Relaxed structures: Pb2TiSnO6

In Pb2TiSnO6, every Ti atom was replaced by Zr or Hf. Each began in the structure of Pb2TiSnO6, and the atoms and the lattice relaxed within its symmetry.

Pb2HfSnO6 (Amm2), unstable to distortion according to a learned potential, relaxed in PBEsol (VASP):
{"group": "Amm2", "cell": {"a": 4.11, "b": 8.178, "c": 8.249}, "sites": [["Hf", "2b", 0.5, 0, 0.4743], ["O", "2a", 0, 0, 0.0079], ["O", "2a", 0, 0, 0.499], ["O", "2b", 0.5, 0, 0.2332], ["O", "2b", 0.5, 0, 0.7338], ["O", "4e", 0.5, 0.2498, 0.0005], ["Pb", "4d", 0, 0.2488, 0.6917], ["Sn", "2b", 0.5, 0, 0.977]]}

Pb2ZrSnO6 (Amm2), held on the lattice of Pb2TiSnO6, relaxed in PBEsol (VASP):
{"group": "Amm2", "cell": {"a": 3.995, "b": 7.966, "c": 8.236}, "sites": [["O", "2a", 0, 0, 0.006], ["O", "2a", 0, 0, 0.507], ["O", "2b", 0.5, 0, 0.228], ["O", "2b", 0.5, 0, 0.7328], ["O", "4e", 0.5, 0.2489, 0.0012], ["Pb", "4d", 0, 0.2442, 0.697], ["Sn", "2b", 0.5, 0, 0.9735], ["Zr", "2b", 0.5, 0, 0.4661]]}
